Relaxed structures: Ti2ZnSn

One point defect at a time was put into Ti2ZnSn: Ti vacancy; Zn vacancy; Sn vacancy. The perfect cell has 32 atoms. Its lattice was held, and the atoms relaxed.

A neutral Ti vacancy in Ti2ZnSn (Pmmm), 32-atom cell, relaxed in PBEsol:
{"group": "Fmm2", "cell": {"a": 11.717, "b": 16.048, "c": 11.371}, "sites": [["Sn", "16e", 0.1232, 0.1232, 0.4973], ["Sn", "16e", 0.1252, 0.1239, 0.0012], ["Ti", "4a", 0, 0, 0.1417], ["Ti", "4a", 0, 0, 0.632], ["Ti", "4a", 0, 0, 0.8699], ["Ti", "8b", 0.25, 0.25, 0.1322], ["Ti", "8b", 0.25, 0.25, 0.3695], ["Ti", "8c", 0, 0.2478, 0.8678], ["Ti", "8c", 0, 0.25, 0.1317], ["Ti", "8d", 0.2473, 0, 0.3648], ["Ti", "8d", 0.2486, 0, 0.6301], ["Zn", "16e", 0.1249, 0.1251, 0.2509], ["Zn", "16e", 0.1253, 0.1249, 0.7496]]}

A neutral Zn vacancy in Ti2ZnSn (Pmmm), 32-atom cell, relaxed in PBEsol:
{"group": "Fmmm", "cell": {"a": 11.371, "b": 11.717, "c": 16.048}, "sites": [["Sn", "8d", 0.25, 0, 0.25], ["Sn", "8e", 0.25, 0.25, 0], ["Sn", "8f", 0.25, 0.25, 0.25], ["Sn", "8g", 0.2445, 0, 0], ["Ti", "32p", 0.1178, 0.1269, 0.1236], ["Ti", "32p", 0.118, 0.1235, 0.3739], ["Zn", "4b", 0, 0, 0.5], ["Zn", "8c", 0, 0.25, 0.25], ["Zn", "8h", 0, 0.2451, 0.5], ["Zn", "8i", 0, 0, 0.2471]]}

A neutral Sn vacancy in Ti2ZnSn (Pmmm), 32-atom cell, relaxed in PBEsol:
{"group": "Fmmm", "cell": {"a": 11.371, "b": 11.717, "c": 16.048}, "sites": [["Sn", "4a", 0, 0, 0], ["Sn", "8c", 0, 0.25, 0.25], ["Sn", "8h", 0, 0.2372, 0.5], ["Sn", "8i", 0, 0, 0.2523], ["Ti", "32p", 0.131, 0.1258, 0.1252], ["Ti", "32p", 0.1328, 0.1238, 0.3769], ["Zn", "8d", 0.25, 0, 0.25], ["Zn", "8e", 0.25, 0.25, 0], ["Zn", "8f", 0.25, 0.25, 0.25], ["Zn", "8g", 0.2473, 0, 0.5]]}
